Crystal record: Cu2SiSe3 (P21/c)

This crystal was derived from Ag2SiSe3 (P21/c; itself a constructed crystal) by replacing Ag by Cu.

How was it computed?
Structure relaxed by HSE06 in the program VASP. Also run on that structure: r2SCAN-L (VASP). Relaxed separately: r2SCAN (VASP) and PBEsol (VASP).

Computing times, on virtual CPUs of a shared Intel Xeon server
Method | k-points | One run
HSE06 (VASP) | 2×2×1 | 8 min on 12 CPUs
PBEsol (VASP) | 4×4×2 | 3.7 min on 8 CPUs
r2SCAN (VASP) | 4×4×2 | 5.2 min on 16 CPUs
r2SCAN-L (VASP) | 4×4×2 | 5.9 min on 12 CPUs
HSEsol (VASP) | 2×2×1 | 5.3 min on 12 CPUs
One run is the wall time to compute the 24-atom cell from scratch, at fixed geometry with those k-points, plus any analysis of its bands, orbitals and charges, which differs between methods. Semilocal runs correct the energies, forces and stresses of HSE06 (VASP) for a coarse k-mesh, and a single run's time leaves them out.

r2SCAN-L is an orbital-free form of r2SCAN, which takes the density's Laplacian in place of the kinetic energy density. r2SCAN-L typically makes a semiconductor's gap 0.8 eV too narrow. The HSE06 k-mesh is coarse, which can put its gap about 0.1 eV off.

Where are the atoms?
data_Cu2SiSe3
_symmetry_space_group_name_H-M 'P21/c'
_symmetry_Int_Tables_number 14
_cell_length_a 6.51
_cell_length_b 6.537
_cell_length_c 13.555
_cell_angle_alpha 90
_cell_angle_beta 118.41
_cell_angle_gamma 90
loop_
_atom_site_label
_atom_site_fract_x
_atom_site_fract_y
_atom_site_fract_z
Si1 0.3357 0.3399 0.4985
Se1 0.0349 0.2225 0.3375
Se2 0.3172 0.8072 0.0083
Se3 0.3786 0.2945 0.159
Cu1 0.0041 0.3492 0.1562
Cu2 0.2656 0.0143 0.2509

Si has 4 Se at 2.24 to 2.32 Å.

What does the calculation predict?
Property | HSE06 | r2SCAN | r2SCAN-L | PBEsol
Band gap (eV) | 1.96 | 1.11 | 0.90 | 0.71
Formation energy (eV/atom) | −0.388 | −0.305 | n/a | −0.228
Volume per atom (Å³) | 21.14 | 20.74 | n/a | 20.06
Harmonic-mean electron mass (m_e) | n/a | 0.168 | n/a | 0.117
Harmonic-mean hole mass (m_e) | n/a | 1.16 | n/a | 1.04

In HSE06 the gap is indirect; the conduction edge is mainly Se s and Cu s. The machine-learned potential MACE-MPA-0 has no result, as it relaxes the crystal to another structure.

What has been measured?
A sample of this composition has been made, with a cell that fits Cc (Chen et al., 1999).